Relaxed structures: CrB2

The amount of P in CrB2 was varied, by putting it in place of one B atom in cells of 24, 12 and 6 atoms. In each cell the atoms and the lattice relaxed.

CrB2 (P6/mmm), spin-polarized, relaxed in HISS:
{"group": "P6/mmm", "cell": {"a": 2.974, "c": 3.109}, "sites": [["B", "2d", "1/3", "2/3", 0.5], ["Cr", "1a", 0, 0, 0]]}

P substituting for B in CrB2 (P6/mmm), 6.25% P, spin-polarized, relaxed in r2SCAN:
{"group": "P-6m2", "cell": {"a": 6.053, "c": 6.234}, "sites": [["B", "1b", 0, 0, 0.5], ["B", "1e", "2/3", "1/3", 0], ["B", "1f", "2/3", "1/3", 0.5], ["B", "3j", 0.1777, 0.3554, 0], ["B", "3j", 0.5014, 0.0027, 0], ["B", "3k", 0.001, 0.5005, 0.5], ["B", "3k", 0.1665, 0.333, 0.5], ["Cr", "2h", "1/3", "2/3", 0.2579], ["Cr", "6n", 0.3408, 0.1704, 0.2604], ["P", "1a", 0, 0, 0]]}

P substituting for B in CrB2 (P6/mmm), 6.25% P, spin-polarized, relaxed in PBEsol:
{"group": "P-6m2", "cell": {"a": 5.988, "c": 6.03}, "sites": [["B", "1b", 0, 0, 0.5], ["B", "1e", "2/3", "1/3", 0], ["B", "1f", "2/3", "1/3", 0.5], ["B", "3j", 0.1776, 0.3553, 0], ["B", "3j", 0.5019, 0.0039, 0], ["B", "3k", 0.0019, 0.5009, 0.5], ["B", "3k", 0.1668, 0.3336, 0.5], ["Cr", "2h", "1/3", "2/3", 0.2532], ["Cr", "6n", 0.3469, 0.1734, 0.2633], ["P", "1a", 0, 0, 0]]}

P substituting for B in CrB2 (P6/mmm), 6.25% P, spin-polarized, relaxed in HISS:
{"group": "P-6m2", "cell": {"a": 6.03, "c": 6.362}, "sites": [["B", "1b", 0, 0, 0.5], ["B", "1e", "2/3", "1/3", 0], ["B", "1f", "2/3", "1/3", 0.5], ["B", "3j", 0.177, 0.3539, 0], ["B", "3j", 0.5012, 0.0023, 0], ["B", "3k", 0.0014, 0.5007, 0.5], ["B", "3k", 0.1667, 0.3335, 0.5], ["Cr", "2h", "1/3", "2/3", 0.2564], ["Cr", "6n", 0.3409, 0.1704, 0.2605], ["P", "1a", 0, 0, 0]]}

P substituting for B in CrB2 (P6/mmm), 6.25% P, spin-polarized, relaxed in HSE06:
{"group": "P-6m2", "cell": {"a": 6.046, "c": 6.312}, "sites": [["B", "1a", 0, 0, 0], ["B", "1b", 0, 0, 0.5], ["B", "1d", "1/3", "2/3", 0.5], ["B", "3j", 0.3308, 0.1654, 0], ["B", "3j", 0.5108, 0.0215, 0], ["B", "3k", 0.0001, 0.5001, 0.5], ["B", "3k", 0.3342, 0.1671, 0.5], ["Cr", "2i", "2/3", "1/3", 0.2573], ["Cr", "6n", 0.1631, 0.3262, 0.2599], ["P", "1c", "1/3", "2/3", 0]]}

P substituting for B in CrB2 (P6/mmm), 12.5% P, spin-polarized, relaxed in r2SCAN:
12
Lattice="-3.0686 0 -3.1705 3.0686 0 -3.1705 0 -5.3237 3.1705" pbc="T T T"
B 0 -1.777 -4.756
Cr -1.534 -2.615 -3.17
Cr 1.534 -2.615 -3.17
Cr 0 -0.039 -3.153
B -1.638 -4.496 -1.585
B 1.638 -4.496 -1.585
P 0 -3.558 -1.585
B 0 -1.667 -1.585
B -1.545 -0.891 -1.585
B 1.545 -0.891 -1.585
Cr 0 -0.039 -0.018
B 0 -3.536 1.585

P substituting for B in CrB2 (P6/mmm), 12.5% P, spin-polarized, relaxed in PBEsol:
12
Lattice="-3.0433 0 -3.0352 3.0433 0 -3.0352 0 -5.3049 3.0352" pbc="T T T"
B 0 -1.771 -4.553
Cr -1.522 -2.56 -3.035
Cr 1.522 -2.56 -3.035
Cr 0 -0.082 -3.02
B -1.627 -4.483 -1.518
B 1.627 -4.483 -1.518
P 0 -3.55 -1.518
B 0 -1.659 -1.518
B -1.535 -0.887 -1.518
B 1.535 -0.887 -1.518
Cr 0 -0.082 -0.015
B 0 -3.522 1.518

P substituting for B in CrB2 (P6/mmm), 12.5% P, spin-polarized, relaxed in HISS:
12
Lattice="-3.061 0 -3.254 3.061 0 -3.254 0 -5.285 3.254" pbc="T T T"
B 0 -1.756 -4.881
Cr -1.531 -2.598 -3.254
Cr 1.531 -2.598 -3.254
Cr 0 -0.043 -3.231
B -1.634 -4.454 -1.627
B 1.634 -4.454 -1.627
P 0 -3.536 -1.627
B 0 -1.659 -1.627
B -1.542 -0.885 -1.627
B 1.542 -0.885 -1.627
Cr 0 -0.043 -0.023
B 0 -3.514 1.627

P substituting for B in CrB2 (P6/mmm), 12.5% P, spin-polarized, relaxed in HSE06:
12
Lattice="-3.0658 0 -3.2192 3.0658 0 -3.2192 0 -5.3081 3.2192" pbc="T T T"
B 0 -1.767 -4.829
Cr -1.533 -2.607 -3.219
Cr 1.533 -2.607 -3.219
Cr 0 -0.04 -3.198
B -1.635 -4.478 -1.61
B 1.635 -4.478 -1.61
P 0 -3.552 -1.61
B 0 -1.667 -1.61
B -1.542 -0.889 -1.61
B 1.542 -0.889 -1.61
Cr 0 -0.04 -0.022
B 0 -3.526 1.61

P substituting for B in CrB2 (P6/mmm), 25% P, spin-polarized, relaxed in r2SCAN:
6
Lattice="3.1116 0 0 -1.5558 2.6948 0 0 0 7.1206" pbc="T T T"
B 2.607 0.278 1.648
P 1.051 1.176 2.063
Cr 2.607 0.278 3.941
B 1.051 1.176 5.315
B -0.505 2.075 5.28
Cr 2.607 0.278 6.578

P substituting for B in CrB2 (P6/mmm), 25% P, spin-polarized, relaxed in PBEsol:
6
Lattice="3.0434 0 0 -1.5217 2.6357 0 0 0 7.0387" pbc="T T T"
B 2.55 0.272 1.581
P 1.028 1.151 2.089
Cr 2.55 0.272 3.855
B 1.028 1.151 5.256
B -0.494 2.029 5.259
Cr 2.55 0.272 6.499

P substituting for B in CrB2 (P6/mmm), 25% P, spin-polarized, relaxed in HISS (doubtful):
6
Lattice="3.1046 0 0 -1.5523 2.6887 0 0 0 7.5957" pbc="T T T"
B 2.601 0.278 1.738
P 1.049 1.174 2.258
Cr 2.601 0.278 4.156
B -0.503 2.07 5.508
B 1.049 1.174 5.723
Cr 2.601 0.278 7.098

P substituting for B in CrB2 (P6/mmm), 25% P, spin-polarized, relaxed in HSE06 (doubtful):
6
Lattice="3.1107 0 0 -1.5553 2.6939 0 0 0 7.5552" pbc="T T T"
B 2.606 0.278 1.718
P 1.051 1.176 2.233
Cr 2.606 0.278 4.141
B -0.504 2.074 5.516
B 1.051 1.176 5.687
Cr 2.606 0.278 7.045
